Relaxed structures: KLaAs

In KLaAs at 6 GPa, every As atom was replaced by P or Sb. Each began in the structure of KLaAs, and the atoms and the lattice relaxed at 6 GPa within its symmetry.

KLaP (Imm2), at 6 GPa, relaxed in r2SCAN (VASP):
{"group": "Imm2", "cell": {"a": 4.276, "b": 4.596, "c": 15.972}, "sites": [["K", "2a", 0, 0, 0.3221], ["K", "2b", 0, 0.5, 0.995], ["La", "2a", 0, 0, 0.6883], ["La", "2b", 0, 0.5, 0.4947], ["P", "2a", 0, 0, 0.1333], ["P", "2a", 0, 0, 0.8665]]}

KLaP (Imm2), at 6 GPa, relaxed in PBEsol (VASP):
{"group": "Imm2", "cell": {"a": 4.196, "b": 4.529, "c": 15.837}, "sites": [["K", "2a", 0, 0, 0.3208], ["K", "2b", 0, 0.5, 0.9962], ["La", "2a", 0, 0, 0.6886], ["La", "2b", 0, 0.5, 0.4949], ["P", "2a", 0, 0, 0.1326], ["P", "2a", 0, 0, 0.8669]]}

KLaSb (Imm2), at 6 GPa, relaxed in r2SCAN (VASP):
{"group": "Imm2", "cell": {"a": 4.552, "b": 4.801, "c": 17.27}, "sites": [["K", "2a", 0, 0, 0.9972], ["K", "2b", 0, 0.5, 0.3241], ["La", "2a", 0, 0, 0.4954], ["La", "2b", 0, 0.5, 0.683], ["Sb", "2b", 0, 0.5, 0.1358], ["Sb", "2b", 0, 0.5, 0.8645]]}

KLaSb (Imm2), at 6 GPa, relaxed in PBEsol (VASP):
{"group": "Imm2", "cell": {"a": 4.467, "b": 4.73, "c": 17.115}, "sites": [["K", "2a", 0, 0, 0.9976], ["K", "2b", 0, 0.5, 0.323], ["La", "2a", 0, 0, 0.4962], ["La", "2b", 0, 0.5, 0.6833], ["Sb", "2b", 0, 0.5, 0.1352], ["Sb", "2b", 0, 0.5, 0.8646]]}
